Computed properties of Sn7Se5Te2 (R-3m)

Sn7Se5Te2 was derived from Pb7Se5Te2 (R-3m; itself made from PbSe by substitution) by replacing Pb by Sn.

The geometry is from r2SCAN (500 eV cutoff) under symmetry constraints. Values from PBEsol and the machine-learned potential PET-MAD-S 1.6 follow a separate relaxation.

Computing times, on virtual CPUs of a shared AMD EPYC server
Method | k-points | One run
r2SCAN | 8×8×8 | 2.9 min on 2 CPUs
PBEsol | 8×8×8 | 2.7 min on 2 CPUs
HSE06 | 4×4×4 | 49 s on 8 CPUs
r2SCAN0+SOC | 4×4×4 | 5.4 min on 16 CPUs
PET-MAD-S 1.6 | n/a | under 1 s on 1 CPU
One run is the wall time to compute the 14-atom cell from scratch, at fixed geometry with those k-points, plus any analysis of its bands, orbitals and charges, which differs between methods. Semilocal runs correct the energies, forces and stresses of r2SCAN0+SOC for a coarse k-mesh, and a single run's time leaves them out.

Property | Method and value
Formation energy (eV/atom) | r2SCAN gives −0.361, PBEsol gives −0.399, PET-MAD-S 1.6 gives −0.374
Volume per atom (Å³) | r2SCAN gives 28.61, PBEsol gives 27.59, PET-MAD-S 1.6 gives 28.82
Bulk modulus (GPa) | PET-MAD-S 1.6 gives 45
Highest TO phonon at Γ (cm⁻¹) | r2SCAN gives 151, PBEsol gives 151, PET-MAD-S 1.6 gives 154

It has no band gap in r2SCAN.

The polar vibrations of monochalcogenides of Ge, Sn or Pb are sensitive to the pseudopotential, the basis and, with a narrow gap or none, the k-mesh. Under one functional, two programs can differ on them by tens of cm⁻¹, and even on whether the cell is stable, so a difference between methods needn't come from the functional. At 0 K, r2SCAN finds it unstable, with imaginary vibration at the zone centre (down to 55i cm⁻¹), though PBEsol finds no imaginary vibration at the zone centre.

The crystal is trigonal (R-3m). Its primitive cell in extended XYZ format, in Å:
14
Lattice="4.3299 0 0 -2.1649 -3.7498 0 0 2.4998 -24.6736" pbc="T T T"
Se 2.165 -1.25 -8.926
Se 2.165 1.25 -12.337
Se 0 0 -15.748
Se 2.165 -1.25 -19.149
Se 0 0 -5.525
Te 2.165 1.25 -22.754
Te 0 -2.5 -1.92
Sn 0 -2.5 -7.232
Sn 0 0 -10.634
Sn 2.165 -1.25 -14.039
Sn 2.165 1.25 -17.441
Sn 0 0 -20.832
Sn 0 0 0
Sn 2.165 -1.25 -3.842